Relaxed structures: B2PAs

In B2PAs, one As atom in 10 was replaced by S or Sn. All runs used one cell of 40 atoms, in which the atoms and the lattice relaxed.

B2PAs (I-42d), relaxed in r2SCAN:
{"group": "I-42d", "cell": {"a": 4.659, "c": 9.305}, "sites": [["As", "4a", 0, 0, 0], ["B", "8d", 0.2316, 0.75, 0.625], ["P", "4b", 0, 0, 0.5]]}

S substituting for As in B2PAs (I-42d), 1 in 10, relaxed in r2SCAN:
{"group": "I-4", "cell": {"a": 10.394, "c": 9.275}, "sites": [["As", "2d", 0, 0.5, 0.75], ["As", "8g", 0.0984, 0.1999, 0.2488], ["As", "8g", 0.0992, 0.6997, 0.5002], ["B", "8g", 0.0421, 0.3542, 0.1247], ["B", "8g", 0.0458, 0.8452, 0.8777], ["B", "8g", 0.0537, 0.8574, 0.3752], ["B", "8g", 0.0581, 0.3461, 0.6265], ["B", "8g", 0.244, 0.7535, 0.126], ["P", "2b", 0, 0, 0.5], ["P", "2c", 0, 0.5, 0.25], ["P", "8g", 0.1008, 0.7007, 0.0013], ["P", "8g", 0.1008, 0.1988, 0.751], ["S", "2a", 0, 0, 0]]}

S substituting for As in B2PAs (I-42d), 1 in 10, relaxed in PBEsol:
{"group": "I-4", "cell": {"a": 10.355, "c": 9.241}, "sites": [["As", "2d", 0, 0.5, 0.75], ["As", "8g", 0.0982, 0.1998, 0.2485], ["As", "8g", 0.099, 0.6996, 0.5002], ["B", "8g", 0.0418, 0.3543, 0.1246], ["B", "8g", 0.0453, 0.8462, 0.8787], ["B", "8g", 0.0538, 0.8575, 0.3752], ["B", "8g", 0.0584, 0.3459, 0.6267], ["B", "8g", 0.2441, 0.7534, 0.1261], ["P", "2b", 0, 0, 0.5], ["P", "2c", 0, 0.5, 0.25], ["P", "8g", 0.1008, 0.1987, 0.7512], ["P", "8g", 0.101, 0.7009, 0.0013], ["S", "2a", 0, 0, 0]]}

Sn substituting for As in B2PAs (I-42d), 1 in 10, relaxed in r2SCAN:
{"group": "I-4", "cell": {"a": 10.476, "c": 9.329}, "sites": [["As", "2d", 0, 0.5, 0.75], ["As", "8g", 0.1015, 0.7008, 0.4995], ["As", "8g", 0.1017, 0.2004, 0.2519], ["B", "8g", 0.0438, 0.3532, 0.1255], ["B", "8g", 0.0493, 0.8324, 0.8666], ["B", "8g", 0.0536, 0.8579, 0.3749], ["B", "8g", 0.0557, 0.3466, 0.6229], ["B", "8g", 0.2405, 0.7543, 0.1233], ["P", "2b", 0, 0, 0.5], ["P", "2c", 0, 0.5, 0.25], ["P", "8g", 0.0988, 0.6983, 0.999], ["P", "8g", 0.0995, 0.2015, 0.7484], ["Sn", "2a", 0, 0, 0]]}

Sn substituting for As in B2PAs (I-42d), 1 in 10, relaxed in PBEsol:
{"group": "I-4", "cell": {"a": 10.438, "c": 9.294}, "sites": [["As", "2d", 0, 0.5, 0.75], ["As", "8g", 0.1016, 0.7009, 0.4996], ["As", "8g", 0.1017, 0.2005, 0.252], ["B", "8g", 0.0437, 0.3533, 0.1256], ["B", "8g", 0.0493, 0.8321, 0.8664], ["B", "8g", 0.0537, 0.8579, 0.375], ["B", "8g", 0.0557, 0.3466, 0.6228], ["B", "8g", 0.2402, 0.7544, 0.1233], ["P", "2b", 0, 0, 0.5], ["P", "2c", 0, 0.5, 0.25], ["P", "8g", 0.0987, 0.6982, 0.9991], ["P", "8g", 0.0997, 0.2015, 0.7482], ["Sn", "2a", 0, 0, 0]]}
